Relaxed structures: MnBi2S2Te2

The amount of Sn in MnBi2S2Te2 was varied, by putting it in place of one Bi atom (next to 6 S) in cells of 28 and 14 atoms. In each cell the atoms and the lattice relaxed.

MnBi2S2Te2 (R3m), spin-polarized, relaxed in rev-vdW-DF2 (VASP):
{"group": "R3m", "cell": {"a": 4.109, "c": 39.083}, "sites": [["Bi", "3a", 0, 0, 0.4216], ["Bi", "3a", 0, 0, 0.5761], ["Mn", "3a", 0, 0, 0.0087], ["S", "3a", 0, 0, 0.1243], ["S", "3a", 0, 0, 0.7067], ["Te", "3a", 0, 0, 0.3007], ["Te", "3a", 0, 0, 0.8619]]}

Sn substituting for Bi (next to 6 S) in MnBi2S2Te2 (R3m), 12.5% Sn, spin-polarized, relaxed in rev-vdW-DF2 (VASP):
{"group": "R3m", "cell": {"a": 8.137, "c": 39.551}, "sites": [["Bi", "3a", 0, 0, 0.075], ["Bi", "9b", 0.002, 0.501, 0.9224], ["Bi", "9b", 0.1669, 0.3337, 0.4091], ["Mn", "3a", 0, 0, 0.5091], ["Mn", "9b", 0.0033, 0.5017, 0.51], ["S", "3a", 0, 0, 0.2068], ["S", "3a", 0, 0, 0.6249], ["S", "9b", 0.0099, 0.5049, 0.2049], ["S", "9b", 0.1678, 0.3355, 0.9579], ["Sn", "3a", 0, 0, 0.9219], ["Te", "3a", 0, 0, 0.3617], ["Te", "3a", 0, 0, 0.8011], ["Te", "9b", 0.0014, 0.5007, 0.3612], ["Te", "9b", 0.0031, 0.5016, 0.8011]]}

Sn substituting for Bi (next to 6 S) in MnBi2S2Te2 (R3m), 25% Sn, spin-polarized, relaxed in rev-vdW-DF2 (VASP):
14
Lattice="4.0527 0 0 -2.0264 -3.5098 0 -2.0264 1.1699 -26.1623" pbc="T T T"
Mn 0 -2.34 -25.872
S -2.026 -1.17 -24.621
Bi 0 0 -22.713
S 0 -2.34 -21.268
Te -2.026 -1.17 -18.463
Bi 0 0 -16.569
Te 0 -2.34 -14.275
Mn 2.026 -1.17 -12.592
S 0 0 -11.556
Sn 0 -2.34 -9.509
S 2.026 -1.17 -8.144
Te 0 0 -5.598
Bi 0 -2.34 -3.717
Te 2.026 -1.17 -1.32
